Crystal record: Sr2Pd3ZnAlGa3 (Cm)

This crystal was modelled from Sr2Au3ZnGa4 (P-4m2) by replacing Au by Pd, then replacing 25% of the Ga by Al in an ordered pattern.

Method
We optimised the atoms and lattice with plane-wave r2SCAN in our DFT code, keeping the symmetry. For comparison we relaxed it with the hybrid HSE06 (our DFT code) and PBEsol (our DFT code).

Computing times, on virtual CPUs of a shared AMD EPYC server
Method | k-points | One run
r2SCAN (our DFT code) | 6×6×6 | 3.6 min on 4 CPUs
r2SCAN (VASP) | 6×6×6 | not given
PBEsol (our DFT code) | 6×6×6 | 4.2 min on 2 CPUs
r2SCAN+SOC (our DFT code) | 6×6×6 | 4.4 min on 12 CPUs
HSE06 (our DFT code) | 6×6×6 | 3.6 min on 16 CPUs
One run is the wall time to compute the 20-atom cell from scratch, at fixed geometry with those k-points, plus any analysis of its bands, orbitals and charges, which differs between methods.

HSE06 tends to make a metal's bands too wide and its moments too large, so a GGA is often nearer to measurement. The density of states is a broadened average over interpolated bands, and can be 20% or more from the value at the Fermi level itself.

Properties
Formation energy (eV/atom): r2SCAN gives −0.654, HSE06 gives −0.690, PBEsol gives −0.622
Volume per atom (Å³): r2SCAN gives 20.08, HSE06 gives 20.37, PBEsol gives 19.62
Density of states within 0.4 eV of E_F (states/eV per atom): r2SCAN gives 0.49, HSE06 gives 0.44, PBEsol gives 0.52

It has no band gap in r2SCAN. It has none in HSE06 either.

Stability
At 0 K, the machine-learned potential PET-OMat-S finds a vibration that is very soft or unstable.

Structure
data_Sr2Pd3ZnAlGa3
_symmetry_space_group_name_H-M 'Cm'
_symmetry_Int_Tables_number 8
_cell_length_a 8.772
_cell_length_b 8.822
_cell_length_c 11.265
_cell_angle_alpha 90
_cell_angle_beta 112.91
_cell_angle_gamma 90
loop_
_atom_site_label
_atom_site_fract_x
_atom_site_fract_y
_atom_site_fract_z
Zn1 0.2503 0.2454 0.9997
Ga1 0.4998 0.2523 0.4993
Ga2 0.2478 0 0.5003
Al1 0.7521 0 0.4999
Ga3 0.4373 0.251 0.8739
Ga4 0.3156 0 0.13
Al2 0.8093 0 0.1217
Sr1 0.1242 0.2487 0.2486
Sr2 0.6255 0 0.753
Sr3 0.1277 0 0.7527
Pd1 0.9998 0 0.0018
Pd2 0.5001 0 0.0001
Pd3 0.3132 0.2525 0.6261
Pd4 0.4407 0 0.3773
Pd5 0.9319 0 0.3681